MgZn2Se3 (Immm)

MgZn2Se3 was built from MgCd2Te3 (Immm; itself made from CdTe by substitution) by replacing Te by Se, then replacing Cd by Zn.

How was it computed?
PBEsol: plane-wave DFT (VASP), gave the structure
PET-OMAD-S: machine-learned potential, relaxed for itself

Computing times, on virtual CPUs of a shared server
Method | k-points | One run
PBEsol (VASP) | 9×9×9 | 2.4 min on 1 CPU
PET-OMAD-S | n/a | under 1 s on 1 CPU
One run is the wall time to compute the 6-atom cell from scratch, at fixed geometry with those k-points, plus any analysis of its bands, orbitals and charges, which differs between methods.

A machine-learned potential finds that this structure, once disturbed, distorts and gains at least 38 meV per atom. The density of states is a broadened average over interpolated bands, and can be 20% or more from the value at the Fermi level itself. The orbitals' densities at the program's own Fermi level add up to more than the PBEsol density of states. Two such values in three are over 10% too low, and some by half.

Where are the atoms?
The crystal is orthorhombic, Immm (No. 71), with a = 3.769 Å, b = 5.345 Å, c = 11.321 Å. Its sites are Mg 2a (0, 0, 0); Zn 4i (0, 0, 0.3332); Se 4j (1/2, 0, 0.1729), 2d (0, 1/2, 0).

What does the calculation predict?
Formation energy (eV/atom): PBEsol gives −0.675, PET-OMAD-S gives −0.681
Volume per atom (Å³): PBEsol gives 19.00, PET-OMAD-S gives 18.98
Bulk modulus (GPa): PET-OMAD-S gives 74
Density of states at E_F (states/eV per atom): PBEsol gives 0.11

It has no band gap in PBEsol, and the states at the Fermi level are mainly Se p.

What is known of its stability?
At 0 K, PET-OMAD-S finds it unstable, with imaginary vibration in a supercell of 48 atoms (down to 51i cm⁻¹).